Monoclinic HfSi3C2Ge2 from first principles

HfSi3C2Ge2 was derived from SnSi3C2Ge2 (Pm; itself made from SiC by substitution) by replacing Sn by Hf.

The geometry is from PBE (420 eV cutoff) under symmetry constraints. Values from the machine-learned potential PET-OMat-S follow a separate relaxation.

Computing times, on virtual CPUs of a shared Intel Xeon (Granite Rapids) server
Method | k-points | One run
PBE | 5×13×8 | 3.3 min on 1 CPU
r2SCAN | 5×13×8 | 3.1 min on 1 CPU
PET-OMat-S | n/a | under 1 s on 1 CPU
One run is the wall time to compute the 8-atom cell from scratch, at fixed geometry with those k-points, plus any analysis of its bands, orbitals and charges, which differs between methods.

The cell's proportions changed by 24% as it relaxed. The density of states is a broadened average over interpolated bands, and can be 20% or more from the value at the Fermi level itself. The formation energy's elemental references include diamond-cubic C.

The crystal is monoclinic (Pm). Its primitive cell in POSCAR format:
HfSi3C2Ge2
1.0
7.1713 0 -5.9392
0 3.0689 0
0.494 0 5.1436
C Si Ge Hf
2 3 2 1
Direct
0.4793 0.5 0.0224
0.4972 0 0.5384
0.4194 0.5 0.6196
0.4076 0 0.1176
0.7258 0.5 0.2814
0.0806 0 0.7564
0.0926 0.5 0.3222
0.7976 0 0.8421

Method | Formation energy (eV/atom) | Volume per atom (Å³) | Bulk modulus (GPa) | Density of states at E_F (states/eV per atom)
PBE | 0.006 | 15.28 | n/a | 0.27
PET-OMat-S | 0.007 | 15.24 | 117 | n/a

It has no band gap in PBE, and the states at the Fermi level are mainly Hf d and Ge p. The tight-binding model GFN1-xTB disagrees on the volume per atom, giving 16.83 Å³.

At 0 K, PET-OMat-S finds it unstable, with imaginary vibration in a supercell of 64 atoms (down to 112i cm⁻¹).